Monoclinic ZnAlGaSe2Te2 from first principles

This crystal was modelled from CdInGaSe2Te2 (C2) by replacing Cd by Zn, then replacing In by Al.

PBEsol: plane-wave DFT (VASP), gave the structure
HSE06: hybrid DFT (VASP), at the PBEsol geometry
PET-OMat-S: machine-learned potential, relaxed for itself
TASK: meta-GGA DFT (VASP), at the PBEsol geometry

Computing times, on virtual CPUs of a shared Intel Xeon server
Method | k-points | One run
PBEsol (VASP) | 5×5×6 | 2.8 min on 1 CPU
TASK (VASP) | 5×5×6 | 9.8 min on 1 CPU
HSE03 (VASP) | 3×3×3 | 2.7 min on 8 CPUs
HSE06 (VASP) | 3×3×3 | 2.9 min on 8 CPUs
PET-OMat-S | n/a | under 1 s on 1 CPU
One run is the wall time to compute the 7-atom cell from scratch, at fixed geometry with those k-points, plus any analysis of its bands, orbitals and charges, which differs between methods. Semilocal runs correct the energies, forces and stresses of HSE03 (VASP) and HSE06 (VASP) for a coarse k-mesh, and a single run's time leaves them out.

Spin-orbit coupling is left out of the properties listed below, though the crystal holds Te. TASK is a meta-GGA for band gaps, whose exchange depends strongly on the kinetic energy density, with LDA correlation. The HSE06 k-mesh is coarse, which can put its gap about 0.05 eV off.

Band gap (eV): PBEsol gives 1.31, HSE06 gives 2.18, TASK gives 2.24
Formation energy (eV/atom): PBEsol gives −0.517, PET-OMat-S gives −0.569
Volume per atom (Å³): PBEsol gives 26.81, PET-OMat-S gives 28.42
Mean static permittivity: PBEsol gives 11.4
Bulk modulus (GPa): PBEsol gives 38, PET-OMat-S gives 33
Harmonic-mean electron mass (m_e): TASK gives 0.403
Harmonic-mean hole mass (m_e): PBEsol gives 0.24, HSE06 gives 0.28
Mean electronic permittivity: PBEsol gives 8.64

In PBEsol the gap is direct; the valence edge is mainly Te p. LDA in the program GPAW disagrees on the harmonic-mean electron mass, giving 0.153 m_e.

At 0 K, PBEsol finds no imaginary vibration at the zone centre.

The crystal is monoclinic (C2). Its primitive cell in POSCAR format:
ZnAlGaSe2Te2
1.0
4.0144 5.6253 -0.007
4.0144 -5.6253 -0.007
-4.0402 0 -4.1488
Ga Se Zn Al Te
1 2 1 1 2
Direct
0.7632 0.2368 0.5
0.6157 0.8696 0.992
0.1304 0.3843 0.008
0 0 0
0.4976 0.5024 0
0.3665 0.0858 0.5028
0.9142 0.6335 0.4972

Al has 2 Se at 2.43 and 2 Te at 2.62 Å; Zn has 2 Se at 2.49 and 2 Te at 2.63 Å; Ga has 2 Se at 2.45 and 2 Te at 2.61 Å.